Relaxed structures: LuPO4

In LuPO4, every P atom was replaced by V or As. Each began in the structure of LuPO4, and the atoms and the lattice relaxed within its symmetry.

LuAsO4 (I41/amd), relaxed in PBE (ABINIT):
{"group": "I4_1/amd", "origin": 2, "cell": {"a": 7.043, "c": 6.287}, "sites": [["As", "4a", 0, 0.25, 0.875], ["Lu", "4b", 0, 0.25, 0.375], ["O", "16h", 0, 0.0678, 0.6956]]}

LuVO4 (I41/amd), held on the lattice of LuPO4, relaxed in PBEsol (VASP):
{"group": "I4_1/amd", "origin": 2, "cell": {"a": 6.795, "c": 5.952}, "sites": [["Lu", "4b", 0, 0.25, 0.375], ["O", "16h", 0, 0.0587, 0.6966], ["V", "4a", 0, 0.25, 0.875]]}

LuVO4 (I41/amd), held on the lattice of LuPO4, relaxed in PBE (ABINIT):
{"group": "I4_1/amd", "origin": 2, "cell": {"a": 6.872, "c": 5.992}, "sites": [["Lu", "4b", 0, 0.25, 0.375], ["O", "16h", 0, 0.0594, 0.6977], ["V", "4a", 0, 0.25, 0.875]]}
